Relaxed structures: PtNiGeSi

In PtNiGeSi, every Ni atom was replaced by Co, Ru or Pd. Each began in the structure of PtNiGeSi, and the atoms and the lattice relaxed within its symmetry.

PtCoGeSi (Pmc21), relaxed in PBE (VASP):
{"group": "Pmc2_1", "cell": {"a": 3.469, "b": 6.131, "c": 5.372}, "sites": [["Co", "2b", 0.5, 0.4585, 0.4983], ["Ge", "2b", 0.5, 0.1907, 0.8217], ["Pt", "2a", 0, 0.0752, 0.485], ["Si", "2a", 0, 0.3655, 0.195]]}

PtRuGeSi (Pmc21), relaxed in PBE (VASP):
{"group": "Pmc2_1", "cell": {"a": 3.233, "b": 6.512, "c": 5.756}, "sites": [["Ge", "2b", 0.5, 0.1974, 0.8179], ["Pt", "2a", 0, 0.0574, 0.4879], ["Ru", "2b", 0.5, 0.4533, 0.4982], ["Si", "2a", 0, 0.3267, 0.196]]}

PtPdGeSi (Pmc21), held on the lattice of PtNiGeSi, relaxed in PBE (VASP):
{"group": "Pmc2_1", "cell": {"a": 3.548, "b": 6.0, "c": 5.482}, "sites": [["Ge", "2b", 0.5, 0.1693, 0.8269], ["Pd", "2b", 0.5, 0.4437, 0.4919], ["Pt", "2a", 0, 0.0701, 0.5027], ["Si", "2a", 0, 0.3327, 0.1784]]}
